Crystal record: GeAs2S2Te2 (I-4m2)

GeAs2S2Te2 was built from GeSb2S2Te2 (I-4m2; itself made from GeSb2Te4 by substitution) by replacing Sb by As.

Method
Structure relaxed by PBE in a DFT program. Relaxed separately: the machine-learned potential PET-OMat-S.

Computing times, on virtual CPUs of a shared Intel Xeon (Granite Rapids) server
Method | k-points | One run
PBE | 8×8×8 | 2 min on 1 CPU
PET-OMat-S | n/a | 1 s on 1 CPU
One run is the wall time to compute the 7-atom cell from scratch, at fixed geometry with those k-points, plus any analysis of its bands, orbitals and charges, which differs between methods.

A machine-learned potential finds that this structure, once disturbed, distorts and gains at least 173 meV per atom. The density of states is a broadened average over interpolated bands, and can be 20% or more from the value at the Fermi level itself. The formation energy's elemental references include the S8 molecule.

Structure
The crystal is tetragonal (I-4m2). Its primitive cell in JSON:
{"lattice_angstrom": [[-2.8351, 2.8351, 5.2165], [2.8351, -2.8351, 5.2165], [2.8351, 2.8351, -5.2165]], "species": ["S", "S", "Ge", "As", "As", "Te", "Te"], "fractional": [[0.2532, 0.2532, 0.0], [0.7468, 0.7468, 0.0], [0.0, 0.0, 0.0], [0.5, 0.5, 0.0], [0.25, 0.75, 0.5], [0.5266, 0.0266, 0.5], [0.9734, 0.4734, 0.5]]}

Stability
At 0 K, PET-OMat-S finds it unstable, with imaginary vibration at the zone centre (down to 223i cm⁻¹). In PBE it is unstable against its elements.

Properties
Formation energy (eV/atom): PBE gives 0.139, PET-OMat-S gives 0.126
Volume per atom (Å³): PBE gives 23.96, PET-OMat-S gives 23.96
Density of states at E_F (states/eV per atom): PBE gives 0.53

It has no band gap in PBE, and the states at the Fermi level are mainly Te p, As p and S p.